Relaxed structures: Mg2SiO4

In Mg2SiO4, one O atom in 24 (site 1 of 4) was replaced by H or C. All runs used one cell of 42 atoms, in which the atoms and the lattice relaxed.

Mg2SiO4 (Cmc21), relaxed in r2SCAN+D3(BJ):
{"group": "Cmc2_1", "cell": {"a": 2.754, "b": 9.33, "c": 9.33}, "sites": [["Mg", "4a", 0, 0.1098, 0.999], ["Mg", "4a", 0, 0.3616, 0.1687], ["O", "4a", 0, 0.0059, 0.2531], ["O", "4a", 0, 0.2485, 0.3611], ["O", "4a", 0, 0.2944, 0.6415], ["O", "4a", 0, 0.4548, 0.9777], ["Si", "4a", 0, 0.3729, 0.8141]]}

H substituting for O (site 1 of 4) in Mg2SiO4 (Cmc21), 1 in 24, spin-polarized, relaxed in HSE06:
42
Lattice="4.1933 4.6704 -0.0222 -4.1933 4.6704 -0.0222 0 -0.0439 9.3726" pbc="T T T"
Mg 0.01 1.004 0.043
Mg -1.408 5.675 0.021
O -1.389 1.908 1.29
O 1.398 1.985 1.339
O -0.009 6.579 1.268
Mg -2.796 3.322 1.563
Mg -0.043 3.392 1.578
Mg 2.839 3.392 1.578
O -4.091 4.722 2.322
O -1.5 4.722 2.322
H 1.398 4.737 2.348
Si -2.796 5.83 2.902
Si -0.058 5.82 2.904
Si 2.854 5.82 2.904
O 1.398 6.878 3.312
O -1.383 6.961 3.349
O -0.015 2.291 3.372
O -0.008 5.043 4.45
O 2.804 5.043 4.45
O -2.796 5.08 4.457
Mg -1.403 3.633 4.679
Mg 0.005 8.303 4.657
Mg 1.398 3.649 4.776
O 0.001 2.72 6.017
O -1.398 7.391 5.995
O 1.398 7.395 5.966
Mg -0.005 5.94 6.239
Mg 2.801 5.94 6.239
Mg -2.796 5.934 6.256
O -1.4 4.581 7.037
O 1.398 4.59 7.034
O 0.002 9.252 7.015
Si -0.006 3.443 7.622
Si 2.802 3.443 7.622
Si -2.796 3.464 7.601
O -1.41 2.333 8.039
O 0.012 7.003 8.017
O 1.398 2.335 8.053
O -2.796 4.209 9.136
O 0.003 4.218 9.14
O 2.793 4.218 9.14
Mg 1.398 5.674 9.239

H substituting for O (site 1 of 4) in Mg2SiO4 (Cmc21), 1 in 24, spin-polarized, relaxed in PBEsol:
42
Lattice="4.2131 4.6856 -0.0232 -4.2131 4.6856 -0.0232 0 -0.046 9.3967" pbc="T T T"
Mg 0.01 1.012 0.028
Mg -1.414 5.698 0.005
O -1.396 1.914 1.288
O 1.404 1.99 1.339
O -0.008 6.6 1.265
Mg -2.809 3.334 1.564
Mg -0.043 3.404 1.58
Mg 2.852 3.404 1.58
O -4.112 4.731 2.331
O -1.505 4.731 2.331
H 1.404 4.757 2.353
Si -2.809 5.849 2.911
Si -0.057 5.839 2.911
Si 2.866 5.839 2.911
O 1.404 6.915 3.326
O -0.014 2.307 3.385
O -1.39 6.993 3.362
O -2.809 5.097 4.473
O -0.006 5.057 4.465
O 2.815 5.057 4.465
Mg -1.41 3.639 4.677
Mg 0.006 8.325 4.653
Mg 1.404 3.651 4.779
O 0 2.727 6.028
O -1.405 7.412 6.005
O 1.404 7.418 5.977
Mg -2.809 5.949 6.272
Mg -0.005 5.956 6.253
Mg 2.814 5.956 6.253
O 0.001 9.285 7.036
O -1.406 4.6 7.059
O 1.404 4.607 7.054
Si -2.809 3.472 7.622
Si -0.006 3.452 7.643
Si 2.815 3.452 7.643
O 0.012 7.015 8.041
O -1.416 2.33 8.064
O 1.404 2.331 8.08
O -2.809 4.22 9.165
O 0.003 4.23 9.169
O 2.805 4.23 9.169
Mg 1.404 5.693 9.257

H substituting for O (site 1 of 4) in Mg2SiO4 (Cmc21), 1 in 24, spin-polarized, relaxed in r2SCAN:
42
Lattice="4.201 4.6701 -0.0232 -4.201 4.6701 -0.0232 0 -0.0458 9.3835" pbc="T T T"
Mg 0.01 1.012 0.034
Mg -1.41 5.682 0.011
O -1.391 1.911 1.289
O 1.4 1.988 1.34
O -0.009 6.581 1.266
Mg -2.801 3.325 1.561
Mg -0.044 3.397 1.581
Mg 2.845 3.397 1.581
O -4.097 4.718 2.325
O -1.504 4.718 2.325
H 1.4 4.734 2.348
Si -2.801 5.829 2.905
Si -0.056 5.821 2.907
Si 2.857 5.821 2.907
O 1.4 6.886 3.318
O -0.017 2.298 3.378
O -1.384 6.968 3.355
O -0.007 5.041 4.456
O 2.808 5.041 4.456
O -2.801 5.08 4.463
Mg -1.405 3.625 4.676
Mg 0.005 8.295 4.653
Mg 1.4 3.639 4.773
O 0.001 2.715 6.023
O -1.401 7.386 6
O 1.4 7.39 5.971
Mg -0.005 5.934 6.245
Mg 2.806 5.934 6.245
Mg -2.801 5.928 6.263
O -1.402 4.582 7.045
O 1.4 4.591 7.043
O 0.002 9.252 7.022
Si -0.006 3.439 7.633
Si 2.807 3.439 7.633
Si -2.801 3.461 7.61
O 0.011 6.994 8.028
O -1.412 2.324 8.051
O 1.4 2.326 8.066
O -2.801 4.207 9.147
O 0.002 4.215 9.152
O 2.799 4.215 9.152
Mg 1.4 5.676 9.244

H substituting for O (site 1 of 4) in Mg2SiO4 (Cmc21), 1 in 24, spin-polarized, relaxed in r2SCAN+D3(BJ):
42
Lattice="4.1839 4.6459 -0.0228 -4.1839 4.6459 -0.0228 0 -0.045 9.3467" pbc="T T T"
Mg 0.01 1.016 0.02
Mg -1.405 5.662 -0.003
O -1.385 1.902 1.285
O 1.395 1.981 1.333
O -0.009 6.548 1.262
Mg -2.789 3.311 1.554
Mg -0.043 3.384 1.575
Mg 2.832 3.384 1.575
O -4.08 4.693 2.321
O -1.498 4.693 2.321
H 1.395 4.714 2.341
Si -2.789 5.8 2.894
Si -0.056 5.792 2.896
Si 2.846 5.792 2.896
O -1.381 6.942 3.347
O 1.395 6.859 3.309
O -0.014 2.296 3.369
O -0.006 5.016 4.44
O 2.796 5.016 4.44
O -2.789 5.055 4.45
Mg -1.4 3.599 4.649
Mg 0.006 8.245 4.626
Mg 1.395 3.608 4.739
O 1.395 7.349 5.948
O 0.001 2.699 5.997
O -1.395 7.345 5.974
Mg -2.789 5.894 6.237
Mg -0.005 5.9 6.22
Mg 2.794 5.9 6.22
O -1.396 4.56 7.022
O 1.395 4.567 7.02
O 0.001 9.206 6.999
Si -2.789 3.441 7.583
Si -0.006 3.422 7.603
Si 2.795 3.422 7.603
O -1.405 2.304 8.024
O 1.395 2.305 8.04
O 0.01 6.95 8.002
O -2.789 4.185 9.116
O 0.002 4.193 9.121
O 2.787 4.193 9.121
Mg 1.395 5.651 9.21

C substituting for O (site 1 of 4) in Mg2SiO4 (Cmc21), 1 in 24, relaxed in HSE06:
42
Lattice="4.1596 4.7191 -0.0084 -4.1596 4.7191 -0.0084 0 -0.0166 9.399" pbc="T T T"
Mg 0.005 0.973 0.075
Mg -1.392 5.693 0.067
O -1.411 1.919 1.312
O 1.387 1.917 1.317
O 0.024 6.638 1.303
Mg -2.773 3.39 1.6
Mg -0.01 3.383 1.558
Mg 2.783 3.383 1.558
O 0.048 0.067 2.369
O -1.434 4.786 2.36
C 1.387 4.834 2.383
Si -2.773 5.89 2.929
Si -0.017 5.931 2.951
Si 2.79 5.931 2.951
O -0.017 2.311 3.375
O -1.369 7.03 3.366
O 1.387 7.163 3.428
O 0.013 5.113 4.477
O 2.76 5.113 4.477
O -2.773 5.168 4.491
Mg -1.411 3.68 4.639
Mg 0.025 8.399 4.631
Mg 1.387 3.703 4.896
O -0.007 2.762 6.04
O -1.379 7.481 6.032
O 1.387 7.492 6.028
Mg -2.773 6.004 6.295
Mg -0.006 6.029 6.272
Mg 2.779 6.029 6.272
O 1.387 4.651 7.041
O -1.389 4.64 7.07
O 0.002 9.359 7.062
Si -2.773 3.525 7.627
Si -0.012 3.492 7.65
Si 2.785 3.492 7.65
O -1.394 2.375 8.077
O 1.387 2.394 8.073
O 0.008 7.094 8.069
O -2.773 4.258 9.176
O 0.005 4.285 9.159
O 2.768 4.285 9.159
Mg 1.387 5.776 9.206

C substituting for O (site 1 of 4) in Mg2SiO4 (Cmc21), 1 in 24, relaxed in PBEsol:
42
Lattice="4.1767 4.7322 -0.0089 -4.1767 4.7322 -0.0089 0 -0.0176 9.4174" pbc="T T T"
Mg -1.399 5.725 0.042
Mg 0.006 0.992 0.05
O -1.414 1.93 1.309
O 1.392 1.925 1.317
O 0.022 6.663 1.3
Mg -2.784 3.408 1.6
Mg -0.005 3.403 1.569
Mg 2.79 3.403 1.569
O 0.048 0.066 2.377
O -1.44 4.798 2.368
C 1.392 4.853 2.394
Si -2.784 5.904 2.933
Si -0.012 5.947 2.954
Si 2.796 5.947 2.954
O -0.016 2.328 3.39
O -1.376 7.061 3.381
O 1.392 7.199 3.438
O 0.015 5.123 4.487
O 2.77 5.123 4.487
O -2.784 5.185 4.507
Mg -1.418 3.686 4.647
Mg 0.026 8.419 4.638
Mg 1.392 3.674 4.846
O -0.006 2.766 6.046
O -1.386 7.498 6.037
O 1.392 7.509 6.038
Mg -2.784 6.018 6.312
Mg -0.003 6.039 6.284
Mg 2.788 6.039 6.284
O -1.392 4.655 7.084
O 1.392 4.662 7.065
O -0.001 9.387 7.076
Si -2.784 3.527 7.647
Si -0.009 3.502 7.664
Si 2.794 3.502 7.664
O -1.397 2.371 8.098
O 1.392 2.386 8.098
O 0.005 7.103 8.089
O -2.784 4.271 9.196
O 0.002 4.295 9.185
O 2.783 4.295 9.185
Mg 1.392 5.784 9.242

C substituting for O (site 1 of 4) in Mg2SiO4 (Cmc21), 1 in 24, relaxed in r2SCAN:
42
Lattice="4.1662 4.7187 -0.0086 -4.1662 4.7187 -0.0086 0 -0.0171 9.408" pbc="T T T"
Mg -1.395 5.705 0.05
Mg 0.006 0.987 0.058
O -1.411 1.925 1.311
O 1.389 1.921 1.318
O 0.022 6.644 1.302
Mg -2.777 3.397 1.599
Mg -0.009 3.39 1.564
Mg 2.787 3.39 1.564
O 0.048 0.066 2.372
O -1.437 4.785 2.364
C 1.389 4.838 2.388
Si -2.777 5.889 2.931
Si -0.013 5.93 2.953
Si 2.79 5.93 2.953
O -0.017 2.319 3.383
O -1.371 7.037 3.374
O 1.389 7.174 3.433
O 0.013 5.112 4.482
O 2.764 5.112 4.482
O -2.777 5.169 4.498
Mg -1.414 3.674 4.642
Mg 0.025 8.392 4.633
Mg 1.389 3.679 4.869
O -0.006 2.757 6.044
O -1.382 7.476 6.036
O 1.389 7.486 6.035
Mg -2.777 6 6.302
Mg -0.005 6.022 6.279
Mg 2.782 6.022 6.279
O -1.39 4.641 7.077
O 1.389 4.649 7.053
O 0.001 9.359 7.068
Si -2.777 3.521 7.637
Si -0.011 3.49 7.658
Si 2.788 3.49 7.658
O -1.394 2.367 8.088
O 1.389 2.383 8.086
O 0.005 7.086 8.08
O -2.777 4.258 9.184
O 0.003 4.282 9.171
O 2.775 4.282 9.171
Mg 1.389 5.773 9.225

C substituting for O (site 1 of 4) in Mg2SiO4 (Cmc21), 1 in 24, relaxed in r2SCAN+D3(BJ):
42
Lattice="4.1494 4.6944 -0.0081 -4.1494 4.6944 -0.0081 0 -0.016 9.3726" pbc="T T T"
Mg 0.006 0.994 0.04
Mg -1.389 5.689 0.032
O -1.405 1.918 1.305
O 1.383 1.913 1.311
O 0.022 6.612 1.297
Mg -2.766 3.385 1.593
Mg -0.011 3.377 1.558
Mg 2.777 3.377 1.558
O 0.047 0.066 2.369
O -1.43 4.76 2.361
C 1.383 4.812 2.378
Si -2.766 5.861 2.921
Si -0.013 5.901 2.944
Si 2.779 5.901 2.944
O -0.015 2.317 3.375
O -1.369 7.012 3.367
O 1.383 7.142 3.423
O -2.766 5.146 4.486
O 0.015 5.085 4.469
O 2.752 5.085 4.469
Mg -1.407 3.653 4.624
Mg 0.024 8.348 4.616
Mg 1.383 3.64 4.824
O -0.006 2.741 6.02
O -1.377 7.435 6.012
O 1.383 7.446 6.013
Mg -2.766 5.967 6.281
Mg -0.003 5.986 6.255
Mg 2.769 5.986 6.255
O 1.383 4.625 7.033
O 0 9.313 7.045
O -1.383 4.618 7.053
Si -2.766 3.5 7.611
Si -0.009 3.473 7.629
Si 2.775 3.473 7.629
O -1.387 2.347 8.062
O 1.383 2.361 8.061
O 0.004 7.042 8.054
O 0.001 4.26 9.141
O 2.765 4.26 9.141
O -2.766 4.238 9.153
Mg 1.383 5.746 9.196
